CsLi3O2 (P-3m1)

This crystal was built from CsCu3O2 (P-3m1) by replacing Cu by Li.

Method
VASP relaxed the cell in PBE, with PBE PAW potentials (Li_sv, O, Cs_sv), a 520 eV cutoff, Gaussian smearing of 0.02 eV. That geometry also served for the hybrid HSE06 (VASP) and r2SCAN (Quantum ESPRESSO). A copy was also relaxed with the machine-learned potential SevenNet-l3i5.

Computing times, on virtual CPUs of a shared server
Method | k-points | One run
PBE (VASP) | 6×6×4 | not given
r2SCAN (Quantum ESPRESSO) | 6×6×4 | 7.8 min on 1 CPU
HSE06 (VASP) | 3×3×3 | not given
SevenNet-l3i5 | n/a | under 1 s on 1 CPU
One run is the wall time to compute the 6-atom cell from scratch, at fixed geometry with those k-points, plus any analysis of its bands, orbitals and charges, which differs between methods.

A machine-learned potential finds that this structure, once disturbed, distorts and gains at least 44 meV per atom.

Properties
Property | Method and value
Band gap (eV) | PBE gives 2.06, HSE06 gives 3.31, r2SCAN gives 2.44
Formation energy (eV/atom) | PBE gives −1.427, SevenNet-l3i5 gives −1.342
Volume per atom (Å³) | PBE gives 22.43, SevenNet-l3i5 gives 20.62
Harmonic-mean electron mass (m_e) | PBE gives 0.494, r2SCAN gives 0.498
Mean electronic permittivity | PBE gives 2.72
Highest TO phonon at Γ (cm⁻¹) | PBE gives 858, SevenNet-l3i5 gives 897

In PBE the gap is indirect; the valence edge is mainly O p; the conduction edge is mainly Cs s and Li s.

Stability
At 0 K, PBE finds it unstable, with imaginary vibration at the zone centre (down to 46i cm⁻¹).

Structure
data_CsLi3O2
_symmetry_space_group_name_H-M 'P-3m1'
_symmetry_Int_Tables_number 164
_cell_length_a 5.388
_cell_length_b 5.388
_cell_length_c 5.352
_cell_angle_alpha 90
_cell_angle_beta 90
_cell_angle_gamma 120
loop_
_atom_site_label
_atom_site_fract_x
_atom_site_fract_y
_atom_site_fract_z
O1 0.3333 0.6667 0.1518
Li1 0 0.5 0
Cs1 0 0 0.5